NaHf2Cl6 (P-31m)

This crystal was derived from NaTi2Cl6 (P-31m) by replacing Ti by Hf.

Method
The geometry is from r2SCAN (our DFT code, 500 eV cutoff) under symmetry constraints. Single-point runs followed with the hybrid HSE06 (our DFT code). Values from PBEsol (our DFT code) and the machine-learned potential SevenNet-0 follow a separate relaxation.

Computing times, on virtual CPUs of a shared AMD EPYC server
Method | k-points | One run
r2SCAN (our DFT code) | 6×6×5 | 40 s on 1 CPU
r2SCAN (VASP) | 6×6×5 | not given
PBEsol (our DFT code) | 6×6×5 | 21 s on 1 CPU
SCAN (VASP) | 6×6×5 | not given
TASK (VASP) | 6×6×5 | not given
HSE06 (our DFT code) | 6×6×5 | 49 s on 6 CPUs
SevenNet-0 | n/a | under 1 s on 1 CPU
One run is the wall time to compute the 9-atom cell from scratch, at fixed geometry with those k-points, plus any analysis of its bands, orbitals and charges, which differs between methods.

A machine-learned potential finds that this structure, once disturbed, distorts and gains at least 48 meV per atom. HSE06 tends to make a metal's bands too wide and its moments too large, so a GGA is often nearer to measurement. The density of states is a broadened average over interpolated bands, and can be 20% or more from the value at the Fermi level itself.

Structure
{"space_group": "P-31m (No. 162)", "abc_angstrom": [6.018, 6.018, 6.938], "angles": [90, 90, 120], "sites": [["Na", "1a", 0, 0, 0], ["Cl", "6k", 0, 0.3331, 0.2755], ["Hf", "2d", 0.3333, 0.6667, 0.5]]}

Properties
Method | Formation energy (eV/atom) | Volume per atom (Å³) | Density of states at E_F (states/eV per atom) | Highest phonon at Γ (cm⁻¹)
r2SCAN | −1.752 | 24.18 | 0.85 | n/a
HSE06 | n/a | n/a | 0.70 | n/a
PBEsol | −1.593 | 23.94 | 0.81 | 294
SevenNet-0 | −1.622 | 24.61 | n/a | 265

It has no band gap in r2SCAN, and the states at the Fermi level are mainly Hf d. It has none in HSE06 either. The hybrid HSE06 in the program VASP has no result, as it failed a test of convergence.

Stability
At 0 K, PBEsol finds it unstable, with imaginary vibration at the zone centre (down to 113i cm⁻¹).